Trigonal V5C2N3 from first principles

V5C2N3 was derived from Nb5C2N3 (R-3m; itself made from NbN by substitution) by replacing Nb by V.

VASP relaxed the cell in PBE, with PBE PAW potentials (C, N, V_sv), a 520 eV cutoff, Gaussian smearing of 0.1 eV. A copy was also relaxed with the machine-learned potential PET-OMat-S.

Computing times, on virtual CPUs of a shared server
Method | k-points | One run
PBE (VASP) | 12×12×12 | 2.3 min on 8 CPUs
PET-OMat-S | n/a | under 1 s on 1 CPU
One run is the wall time to compute the 10-atom cell from scratch, at fixed geometry with those k-points, plus any analysis of its bands, orbitals and charges, which differs between methods.

The density of states is a broadened average over interpolated bands, and can be 20% or more from the value at the Fermi level itself. The formation energy's elemental references include diamond-cubic C.

The crystal is trigonal (R-3m). Its primitive cell in extended XYZ format, in Å:
10
Lattice="-1.4624 2.5329 0 1.4624 2.5329 0 -1.4624 -0.8443 -11.9438" pbc="T T T"
C -1.462 2.533 -7.179
C 0 1.689 -4.765
N 0 3.377 -2.355
N 0 0 0
N -1.462 0.844 -9.588
V 0 1.689 -1.177
V -1.462 2.533 -10.767
V 0 1.689 -8.347
V -1.462 0.844 -5.972
V -1.462 2.533 -3.597

At 0 K, PET-OMat-S finds it unstable, with imaginary vibration in a supercell of 40 atoms (down to 172i cm⁻¹).

Method | Formation energy (eV/atom) | Volume per atom (Å³) | Bulk modulus (GPa) | Density of states at E_F (states/eV per atom)
PBE | −0.795 | 8.85 | n/a | 0.75
PET-OMat-S | −0.808 | 8.88 | 283 | n/a

It has no band gap in PBE, and the states at the Fermi level are mainly V d.